Crystal record: Na3LiGa4C4 (P-6m2)

Na3LiGa4C4 was derived from NaBC (P-6m2) by replacing 25% of the Na by Li in an ordered pattern, then replacing B by Ga.

How was it computed?
HSE06: hybrid DFT (our DFT code), gave the structure
r2SCAN: meta-GGA DFT (our DFT code), relaxed for itself
PET-OMAD-S: machine-learned potential, relaxed for itself

Computing times, on virtual CPUs of a shared AMD EPYC server
Method | k-points | One run
HSE06 (our DFT code) | 7×6×6 | 55 s on 6 CPUs
HSE06 (VASP) | 4×3×3 | not given
r2SCAN (our DFT code) | 7×6×6 | 53 s on 1 CPU
MS2 (GPAW) | 7×6×6 | not given
SCAN+rVV10 (VASP) | 7×6×6 | not given
HSE03 (our DFT code) | 4×4×4 | 50 s on 2 CPUs
PET-OMAD-S | n/a | under 1 s on 1 CPU
One run is the wall time to compute the 12-atom cell from scratch, at fixed geometry with those k-points, plus any analysis of its bands, orbitals and charges, which differs between methods. Semilocal runs correct the energies, forces and stresses of HSE06 (VASP) for a coarse k-mesh, and a single run's time leaves them out.

A machine-learned potential finds that this structure, once disturbed, distorts and gains at least 7 meV per atom. The formation energy's elemental references include diamond-cubic C.

Where are the atoms?
{"space_group": "P-6m2 (No. 187)", "abc_angstrom": [6.824, 6.824, 4.398], "angles": [90, 90, 120], "sites": [["Ga", "3k", 0.1658, 0.3316, 0.5], ["Ga", "1f", 0.6667, 0.3333, 0.5], ["C", "3k", 0.3329, 0.1664, 0.5], ["C", "1d", 0.3333, 0.6667, 0.5], ["Li", "1a", 0, 0, 0], ["Na", "3j", 0.0026, 0.5013, 0]]}

What does the calculation predict?
Band gap (eV): HSE06 gives 0.64, r2SCAN gives 0.28
Formation energy (eV/atom): HSE06 gives 0.358, r2SCAN gives 0.251, PET-OMAD-S gives 0.346
Volume per atom (Å³): HSE06 gives 14.78, r2SCAN gives 14.66, PET-OMAD-S gives 14.62
Bulk modulus (GPa): PET-OMAD-S gives 72

In HSE06 the gap is indirect; the valence edge is mainly C p; the conduction edge is mainly Ga p.

What is known of its stability?
At 0 K, PBEsol in our DFT code finds it unstable, with imaginary vibration at the zone centre (down to 121i cm⁻¹). In HSE06 it is unstable against its elements.